Crystal record: Sn2BiPSe5 (Cmc21)

Sn2BiPSe5 was derived from Sn2BiSbSe5 (Cmc21) by replacing Sb by P.

Structure relaxed by PBEsol in the program VASP. Relaxed separately: the machine-learned potential PET-OMAD-S.

Computing times, on virtual CPUs of a shared Intel Xeon server
Method | k-points | One run
PBEsol (VASP) | 7×7×2 | 3.6 min on 8 CPUs
HSE06 (VASP) | 4×4×1 | 22 min on 16 CPUs
PET-OMAD-S | n/a | under 1 s on 1 CPU
One run is the wall time to compute the 18-atom cell from scratch, at fixed geometry with those k-points, plus any analysis of its bands, orbitals and charges, which differs between methods.

A machine-learned potential finds that this structure, once disturbed, distorts and gains at least 81 meV per atom. The formation energy's elemental references include orthorhombic P. The density of states is a broadened average over interpolated bands, and can be 20% or more from the value at the Fermi level itself.

The crystal is orthorhombic (Cmc21). Its primitive cell in POSCAR format:
Sn2BiPSe5
1.0
-3.8482 0 0
-1.9241 8.4009 0
0 0 -14.8227
Se Sn P Bi
10 4 2 2
Direct
0.9947 0.0106 0.3124
0.0053 0.9894 0.8124
0.8776 0.2448 0.5571
0.1224 0.7552 0.0571
0.7873 0.4254 0.9765
0.2127 0.5746 0.4765
0.7659 0.4682 0.2138
0.2341 0.5318 0.7138
0.5792 0.8415 0.6361
0.4208 0.1585 0.1361
0.6284 0.7433 0.8257
0.3716 0.2567 0.3257
0.5983 0.8034 0.1892
0.4017 0.1966 0.6892
0.7235 0.553 0.5901
0.2765 0.447 0.0901
0.9529 0.0942 0.9972
0.0471 0.9058 0.4972

At 0 K, PET-OMAD-S finds it unstable, with imaginary vibration at the zone centre (down to 101i cm⁻¹).

Formation energy (eV/atom): PBEsol gives −0.189, PET-OMAD-S gives −0.190
Volume per atom (Å³): PBEsol gives 26.62, PET-OMAD-S gives 26.53
Density of states within 0.4 eV of E_F (states/eV per atom): PBEsol gives 0.23

It has no band gap in PBEsol.